Eu6CdIn (P-6m2)

The starting structure is that of Sc3In (P6_3/mmc), with Sc replaced by Eu and half of the In replaced by Cd in one ordered arrangement.

We optimised the atoms and lattice with plane-wave PBEsol, keeping the symmetry. We then ran r2SCAN on the result. For comparison we relaxed it with the machine-learned potential PET-OMat-S.

Computing times, on virtual CPUs of a shared Intel Xeon (Granite Rapids) server
Method | k-points | One run
PBEsol | 6×6×6 | 1.8 min on 8 CPUs
r2SCAN | 6×6×6 | 4.2 min on 4 CPUs
PET-OMat-S | n/a | under 1 s on 1 CPU
One run is the wall time to compute the 8-atom cell from scratch, at fixed geometry with those k-points, plus any analysis of its bands, orbitals and charges, which differs between methods.

A machine-learned potential finds that this structure, once disturbed, distorts and gains at least 21 meV per atom. The density of states is a broadened average over interpolated bands, and can be 20% or more from the value at the Fermi level itself. The orbitals' densities at the program's own Fermi level add up to more than the PBEsol density of states. Two such values in three are over 10% too low, and some by half. PBEsol: Without U the 4f levels lie too near the Fermi level. r2SCAN: Without U the 4f levels lie too near the Fermi level. Bulk Eu6CdIn was computed with parallel spins. At its relaxed geometry under PBEsol, the lower of two antiparallel starts ends within 15 meV per magnetic atom, so the true order is left open.

The crystal is hexagonal (P-6m2). Its primitive cell in POSCAR format:
Eu6CdIn
1.0
7.1174 0 0
-3.5587 6.1638 0
0 0 5.6733
Cd In Eu
1 1 6
Direct
0 0 0
0.3333 0.6667 0.5
0.4927 0.5073 0
0.3223 0.1611 0.5
0.8389 0.6777 0.5
0.4927 0.9854 0
0.0146 0.5073 0
0.8389 0.1611 0.5

At 0 K, PET-OMat-S finds it unstable, with imaginary vibration at the zone centre (down to 28i cm⁻¹).

Formation energy (eV/atom): PBEsol gives −0.239, PET-OMat-S gives −0.200
Spin moment per atom (μB): PBEsol gives 5.55, r2SCAN gives 5.73
Volume per atom (Å³): PBEsol gives 31.11, PET-OMat-S gives 34.70
Bulk modulus (GPa): PET-OMat-S gives 19
Density of states at E_F (states/eV per atom): PBEsol gives 1.66, r2SCAN gives 1.06

It has no band gap in PBEsol, and the states at the Fermi level are mainly Eu f and Eu d.